Monoclinic LaY5As6 from first principles

This crystal was derived from LaY5Sb6 (C2/m) by replacing Sb by As.

Method
r2SCAN: meta-GGA DFT (VASP), gave the structure
PBEsol: plane-wave DFT (Quantum ESPRESSO), relaxed for itself
PET-OMAD-S: machine-learned potential, relaxed for itself

Computing times, on virtual CPUs of a shared Intel Xeon server
Method | k-points | One run
r2SCAN (VASP) | 6×6×5 | not given
r2SCAN (GPAW) | 6×6×5 | 11 min on 8 CPUs
PBEsol (Quantum ESPRESSO) | 6×6×5 | not given
MS-PBEl (VASP) | 6×6×5 | not given
HSE06 (VASP) | 6×6×6 | not given
PET-OMAD-S | n/a | under 1 s on 1 CPU
One run is the wall time to compute the 12-atom cell from scratch, at fixed geometry with those k-points, plus any analysis of its bands, orbitals and charges, which differs between methods. HSE06 (VASP) takes its exact exchange from every second k-point along each axis.

The density of states is a broadened average over interpolated bands, and can be 20% or more from the value at the Fermi level itself.

Structure
The crystal is monoclinic (C2/m). Its primitive cell in POSCAR format:
LaY5As6
1.0
3.6074 -6.2479 0.001
3.6074 6.2479 0.001
-2.41 0 6.8007
Y As La
5 6 1
Direct
0.5 0.5 0.5
0.6671 0.3329 0
0.3329 0.6671 0
0.8346 0.1654 0.5
0.1654 0.8346 0.5
0.256 0.256 0.7461
0.744 0.744 0.2539
0.915 0.5744 0.7454
0.085 0.4256 0.2546
0.4256 0.085 0.2546
0.5744 0.915 0.7454
0 0 0

Stability
At 0 K, PET-OMAD-S finds no imaginary vibration at the zone centre.

Properties
Formation energy (eV/atom): r2SCAN gives −1.833, PBEsol gives −1.571, PET-OMAD-S gives −1.543
Volume per atom (Å³): r2SCAN gives 25.55, PBEsol gives 24.57, PET-OMAD-S gives 24.59
Bulk modulus (GPa): PET-OMAD-S gives 71
Density of states within 0.4 eV of E_F (states/eV per atom): r2SCAN gives 0.09, PBEsol gives 0.14

It has no band gap in r2SCAN, and the states at the Fermi level are mainly Y d and As p. It has none in HSE06 either.